Relaxed structures: Cu2GaBSi2

In Cu2GaBSi2, every Cu atom was replaced by Ag or Au. Each began in the structure of Cu2GaBSi2, and the atoms and the lattice relaxed within its symmetry.

Au2GaBSi2 (P-6m2), held on the lattice of Cu2GaBSi2, relaxed in PBEsol (VASP):
{"group": "P-6m2", "cell": {"a": 3.813, "c": 6.457}, "sites": [["Au", "2h", "1/3", "2/3", 0.2707], ["B", "1b", 0, 0, 0.5], ["Ga", "1e", "2/3", "1/3", 0], ["Si", "1a", 0, 0, 0], ["Si", "1f", "2/3", "1/3", 0.5]]}
